Relaxed structures: ScMnPb

In ScMnPb, every Sc atom was replaced by Ti or Y. Each began in the structure of ScMnPb, and the atoms and the lattice relaxed within its symmetry.

ScMnPb (P63/mmc), spin-polarized, relaxed in r2SCAN (our DFT code):
{"group": "P6_3/mmc", "cell": {"a": 4.775, "c": 6.291}, "sites": [["Mn", "2c", "1/3", "2/3", 0.25], ["Pb", "2d", "1/3", "2/3", 0.75], ["Sc", "2a", 0, 0, 0]]}

ScMnPb (P63/mmc), spin-polarized, relaxed in r2SCAN+rVV10 (our DFT code):
{"group": "P6_3/mmc", "cell": {"a": 4.753, "c": 6.246}, "sites": [["Mn", "2c", "1/3", "2/3", 0.25], ["Pb", "2d", "1/3", "2/3", 0.75], ["Sc", "2a", 0, 0, 0]]}

ScMnPb (P63/mmc), spin-polarized, relaxed in MS-PBEl (VASP):
{"group": "P6_3/mmc", "cell": {"a": 4.772, "c": 6.321}, "sites": [["Mn", "2c", "1/3", "2/3", 0.25], ["Pb", "2d", "1/3", "2/3", 0.75], ["Sc", "2a", 0, 0, 0]]}

ScMnPb (P63/mmc), spin-polarized, relaxed in HISS (our DFT code) (doubtful):
{"group": "P6_3/mmc", "cell": {"a": 4.885, "c": 6.431}, "sites": [["Mn", "2c", "1/3", "2/3", 0.25], ["Pb", "2d", "1/3", "2/3", 0.75], ["Sc", "2a", 0, 0, 0]]}

TiMnPb (P63/mmc), spin-polarized, relaxed in PBEsol (our DFT code) (doubtful):
{"group": "P6_3/mmc", "cell": {"a": 4.598, "c": 5.629}, "sites": [["Mn", "2c", "1/3", "2/3", 0.25], ["Pb", "2d", "1/3", "2/3", 0.75], ["Ti", "2a", 0, 0, 0]]}

TiMnPb (P63/mmc), spin-polarized, relaxed in r2SCAN+rVV10 (our DFT code) (doubtful):
{"group": "P6_3/mmc", "cell": {"a": 4.683, "c": 5.864}, "sites": [["Mn", "2c", "1/3", "2/3", 0.25], ["Pb", "2d", "1/3", "2/3", 0.75], ["Ti", "2a", 0, 0, 0]]}

TiMnPb (P63/mmc), spin-polarized, relaxed in MS-PBEl (VASP) (doubtful):
{"group": "P6_3/mmc", "cell": {"a": 4.695, "c": 5.9}, "sites": [["Mn", "2c", "1/3", "2/3", 0.25], ["Pb", "2d", "1/3", "2/3", 0.75], ["Ti", "2a", 0, 0, 0]]}

YMnPb (P63/mmc), spin-polarized, unstable to distortion according to a learned potential, relaxed in PBEsol (our DFT code):
{"group": "P6_3/mmc", "cell": {"a": 4.767, "c": 6.662}, "sites": [["Mn", "2c", "1/3", "2/3", 0.25], ["Pb", "2d", "1/3", "2/3", 0.75], ["Y", "2a", 0, 0, 0]]}

YMnPb (P63/mmc), spin-polarized, unstable to distortion according to a learned potential, relaxed in r2SCAN+rVV10 (our DFT code):
{"group": "P6_3/mmc", "cell": {"a": 4.834, "c": 6.949}, "sites": [["Mn", "2c", "1/3", "2/3", 0.25], ["Pb", "2d", "1/3", "2/3", 0.75], ["Y", "2a", 0, 0, 0]]}

YMnPb (P63/mmc), spin-polarized, unstable to distortion according to a learned potential, relaxed in MS-PBEl (VASP):
{"group": "P6_3/mmc", "cell": {"a": 4.85, "c": 7.002}, "sites": [["Mn", "2c", "1/3", "2/3", 0.25], ["Pb", "2d", "1/3", "2/3", 0.75], ["Y", "2a", 0, 0, 0]]}

YMnPb (P63/mmc), spin-polarized, unstable to distortion according to a learned potential, relaxed in HSE06 (our DFT code):
{"group": "P6_3/mmc", "cell": {"a": 4.948, "c": 6.961}, "sites": [["Mn", "2c", "1/3", "2/3", 0.25], ["Pb", "2d", "1/3", "2/3", 0.75], ["Y", "2a", 0, 0, 0]]}

YMnPb (P63/mmc), spin-polarized, unstable to distortion according to a learned potential, relaxed in HISS (our DFT code):
{"group": "P6_3/mmc", "cell": {"a": 4.962, "c": 6.978}, "sites": [["Mn", "2c", "1/3", "2/3", 0.25], ["Pb", "2d", "1/3", "2/3", 0.75], ["Y", "2a", 0, 0, 0]]}

YMnPb (P63/mmc), held on the lattice of ScMnPb, spin-polarized, relaxed in r2SCAN (our DFT code):
{"group": "P6_3/mmc", "cell": {"a": 4.775, "c": 6.291}, "sites": [["Mn", "2c", "1/3", "2/3", 0.25], ["Pb", "2d", "1/3", "2/3", 0.75], ["Y", "2a", 0, 0, 0]]}

YMnPb (P63/mmc), held on the lattice of ScMnPb, spin-polarized, relaxed in PBEsol (our DFT code):
{"group": "P6_3/mmc", "cell": {"a": 4.668, "c": 6.086}, "sites": [["Mn", "2c", "1/3", "2/3", 0.25], ["Pb", "2d", "1/3", "2/3", 0.75], ["Y", "2a", 0, 0, 0]]}

YMnPb (P63/mmc), held on the lattice of ScMnPb, spin-polarized, relaxed in r2SCAN+rVV10 (our DFT code):
{"group": "P6_3/mmc", "cell": {"a": 4.753, "c": 6.246}, "sites": [["Mn", "2c", "1/3", "2/3", 0.25], ["Pb", "2d", "1/3", "2/3", 0.75], ["Y", "2a", 0, 0, 0]]}

YMnPb (P63/mmc), held on the lattice of ScMnPb, spin-polarized, relaxed in MS-PBEl (VASP):
{"group": "P6_3/mmc", "cell": {"a": 4.772, "c": 6.321}, "sites": [["Mn", "2c", "1/3", "2/3", 0.25], ["Pb", "2d", "1/3", "2/3", 0.75], ["Y", "2a", 0, 0, 0]]}

YMnPb (P63/mmc), held on the lattice of ScMnPb, spin-polarized, relaxed in HSE06 (our DFT code) (doubtful):
{"group": "P6_3/mmc", "cell": {"a": 4.867, "c": 6.419}, "sites": [["Mn", "2c", "1/3", "2/3", 0.25], ["Pb", "2d", "1/3", "2/3", 0.75], ["Y", "2a", 0, 0, 0]]}

YMnPb (P63/mmc), held on the lattice of ScMnPb, spin-polarized, relaxed in HISS (our DFT code) (doubtful):
{"group": "P6_3/mmc", "cell": {"a": 4.885, "c": 6.431}, "sites": [["Mn", "2c", "1/3", "2/3", 0.25], ["Pb", "2d", "1/3", "2/3", 0.75], ["Y", "2a", 0, 0, 0]]}
